Relaxed structures: In3GaTe4

In In3GaTe4, every Te atom was replaced by S or Se. Each began in the structure of In3GaTe4, and the atoms and the lattice relaxed within its symmetry.

In3GaTe4 (Cmcm), relaxed in HSE06 (our DFT code):
{"group": "Cmcm", "cell": {"a": 12.179, "b": 7.012, "c": 12.159}, "sites": [["Ga", "4c", 0, 0.0021, 0.75], ["In", "4c", 0, 0.4958, 0.25], ["In", "8e", 0.2314, 0, 0], ["Te", "8f", 0, 0.2352, 0.5778], ["Te", "8g", 0.1724, 0.2301, 0.25]]}

In3GaTe4 (Cmcm), relaxed in PBEsol (our DFT code):
{"group": "Cmcm", "cell": {"a": 11.718, "b": 6.889, "c": 11.787}, "sites": [["Ga", "4c", 0, 0.0046, 0.25], ["In", "4c", 0, 0.4952, 0.75], ["In", "8e", 0.2477, 0, 0], ["Te", "8f", 0, 0.2373, 0.0694], ["Te", "8g", 0.1815, 0.2281, 0.75]]}

In3GaTe4 (Cmcm), relaxed in HISS (our DFT code):
{"group": "Cmcm", "cell": {"a": 12.188, "b": 6.986, "c": 12.138}, "sites": [["Ga", "4c", 0, 0.0027, 0.75], ["In", "4c", 0, 0.4947, 0.25], ["In", "8e", 0.2283, 0, 0], ["Te", "8f", 0, 0.236, 0.5792], ["Te", "8g", 0.1708, 0.2294, 0.25]]}

In3GaTe4 (Cmcm), relaxed in LDA (CP2K):
{"group": "Cmcm", "cell": {"a": 11.666, "b": 6.858, "c": 11.734}, "sites": [["Ga", "4c", 0, 0.0059, 0.25], ["In", "4c", 0, 0.4939, 0.75], ["In", "8e", 0.2461, 0, 0], ["Te", "8f", 0, 0.2386, 0.0696], ["Te", "8g", 0.1813, 0.2269, 0.75]]}

In3GaS4 (Cmcm), relaxed in PBEsol (our DFT code):
{"group": "Cmcm", "cell": {"a": 11.162, "b": 6.298, "c": 10.942}, "sites": [["Ga", "4c", 0, 0.0003, 0.25], ["In", "4c", 0, 0.4967, 0.25], ["In", "8e", 0.2181, 0, 0], ["S", "8f", 0, 0.2281, 0.586], ["S", "8g", 0.1615, 0.2262, 0.25]]}

In3GaS4 (Cmcm), relaxed in r2SCAN (our DFT code):
{"group": "Cmcm", "cell": {"a": 11.688, "b": 6.319, "c": 11.214}, "sites": [["Ga", "4c", 0, 0.0009, 0.25], ["In", "4c", 0, 0.4955, 0.25], ["In", "8e", 0.2056, 0, 0], ["S", "8f", 0, 0.2275, 0.5904], ["S", "8g", 0.1538, 0.225, 0.25]]}

In3GaS4 (Cmcm), relaxed in HISS (our DFT code):
{"group": "Cmcm", "cell": {"a": 11.889, "b": 6.292, "c": 11.189}, "sites": [["Ga", "4c", 0, 0.0052, 0.25], ["In", "4c", 0, 0.499, 0.25], ["In", "8e", 0.2016, 0, 0], ["S", "8f", 0, 0.2245, 0.5921], ["S", "8g", 0.1493, 0.2299, 0.25]]}

In3GaS4 (Cmcm), relaxed in LDA (CP2K) (doubtful: it relaxed to a cell whose proportions differ from the given one's by over 8%):
{"group": "Cmcm", "cell": {"a": 10.898, "b": 6.257, "c": 10.8}, "sites": [["Ga", "4c", 0, 0.0016, 0.75], ["In", "4c", 0, 0.4957, 0.25], ["In", "8e", 0.2233, 0, 0], ["S", "8f", 0, 0.2296, 0.5843], ["S", "8g", 0.1647, 0.2247, 0.25]]}

In3GaSe4 (Cmcm), relaxed in PBEsol (our DFT code):
{"group": "Cmcm", "cell": {"a": 11.257, "b": 6.521, "c": 11.257}, "sites": [["Ga", "4c", 0, 0.0031, 0.25], ["In", "4c", 0, 0.4954, 0.75], ["In", "8e", 0.2333, 0, 0], ["Se", "8f", 0, 0.2333, 0.079], ["Se", "8g", 0.1713, 0.2263, 0.75]]}

In3GaSe4 (Cmcm), relaxed in r2SCAN (our DFT code):
{"group": "Cmcm", "cell": {"a": 11.893, "b": 6.556, "c": 11.617}, "sites": [["Ga", "4c", 0, 0.002, 0.75], ["In", "4c", 0, 0.4931, 0.25], ["In", "8e", 0.2123, 0, 0], ["Se", "8f", 0, 0.2324, 0.5856], ["Se", "8g", 0.1614, 0.225, 0.25]]}

In3GaSe4 (Cmcm), relaxed in HISS (our DFT code):
{"group": "Cmcm", "cell": {"a": 11.949, "b": 6.535, "c": 11.578}, "sites": [["Ga", "4c", 0, 0.0006, 0.25], ["In", "4c", 0, 0.4956, 0.25], ["In", "8e", 0.2111, 0, 0], ["Se", "8f", 0, 0.2307, 0.5871], ["Se", "8g", 0.1588, 0.2284, 0.25]]}

In3GaSe4 (Cmcm), relaxed in LDA (CP2K):
{"group": "Cmcm", "cell": {"a": 11.131, "b": 6.475, "c": 11.137}, "sites": [["Ga", "4c", 0, 0.0042, 0.25], ["In", "4c", 0, 0.4943, 0.75], ["In", "8e", 0.2332, 0, 0], ["Se", "8f", 0, 0.2341, 0.0777], ["Se", "8g", 0.1727, 0.225, 0.75]]}

In3GaSe4 (Cmcm), held on the lattice of In3GaTe4, relaxed in HSE06 (our DFT code):
{"group": "Cmcm", "cell": {"a": 12.178, "b": 7.012, "c": 12.158}, "sites": [["Ga", "4c", 0, 0.0215, 0.25], ["In", "4c", 0, 0.4895, 0.75], ["In", "8e", 0.2006, 0, 0], ["Se", "8f", 0, 0.2116, 0.5987], ["Se", "8g", 0.153, 0.2458, 0.25]]}

In3GaSe4 (Cmcm), held on the lattice of In3GaTe4, relaxed in PBEsol (our DFT code):
{"group": "Cmcm", "cell": {"a": 11.717, "b": 6.889, "c": 11.788}, "sites": [["Ga", "4c", 0, 0.0151, 0.75], ["In", "4c", 0, 0.4923, 0.25], ["In", "8e", 0.2132, 0, 0], ["Se", "8f", 0, 0.216, 0.0913], ["Se", "8g", 0.1612, 0.2405, 0.75]]}

In3GaSe4 (Cmcm), held on the lattice of In3GaTe4, relaxed in r2SCAN (our DFT code):
{"group": "Cmcm", "cell": {"a": 12.279, "b": 7.01, "c": 12.218}, "sites": [["Ga", "4c", 0, 0.0206, 0.25], ["In", "4c", 0, 0.4912, 0.75], ["In", "8e", 0.1975, 0, 0], ["Se", "8f", 0, 0.2117, 0.5987], ["Se", "8g", 0.1525, 0.2434, 0.25]]}

In3GaSe4 (Cmcm), held on the lattice of In3GaTe4, relaxed in HISS (our DFT code):
{"group": "Cmcm", "cell": {"a": 12.184, "b": 6.988, "c": 12.132}, "sites": [["Ga", "4c", 0, 0.0257, 0.25], ["In", "4c", 0, 0.4857, 0.75], ["In", "8e", 0.1998, 0, 0], ["Se", "8f", 0, 0.2077, 0.5999], ["Se", "8g", 0.1516, 0.2497, 0.25]]}

In3GaSe4 (Cmcm), held on the lattice of In3GaTe4, relaxed in LDA (CP2K):
{"group": "Cmcm", "cell": {"a": 11.667, "b": 6.858, "c": 11.734}, "sites": [["Ga", "4c", 0, 0.0148, 0.75], ["In", "4c", 0, 0.4929, 0.25], ["In", "8e", 0.2114, 0, 0], ["Se", "8f", 0, 0.2158, 0.0911], ["Se", "8g", 0.1615, 0.2398, 0.75]]}
